Relaxed structures: ScPt5In2

In ScPt5In2, every In atom was replaced by Ga, Sn or Pb. Each began in the structure of ScPt5In2, and the atoms and the lattice relaxed within its symmetry.

ScPt5Ga2 (I4/mmm), relaxed in PBEsol (VASP):
{"group": "I4/mmm", "cell": {"a": 4.008, "c": 14.949}, "sites": [["Ga", "4e", 0, 0, 0.2536], ["Pt", "2b", 0, 0, 0.5], ["Pt", "8g", 0, 0.5, 0.1353], ["Sc", "2a", 0, 0, 0]]}

ScPt5Sn2 (I4/mmm), relaxed in PBEsol (VASP):
{"group": "I4/mmm", "cell": {"a": 4.202, "c": 15.173}, "sites": [["Pt", "2b", 0, 0, 0.5], ["Pt", "8g", 0, 0.5, 0.124], ["Sc", "2a", 0, 0, 0], ["Sn", "4e", 0, 0, 0.2563]]}

ScPt5Pb2 (I4/mmm), relaxed in PBEsol (VASP):
{"group": "I4/mmm", "cell": {"a": 3.905, "c": 20.873}, "sites": [["Pb", "4e", 0, 0, 0.3063], ["Pt", "2b", 0, 0, 0.5], ["Pt", "8g", 0, 0.5, 0.0956], ["Sc", "2a", 0, 0, 0]]}
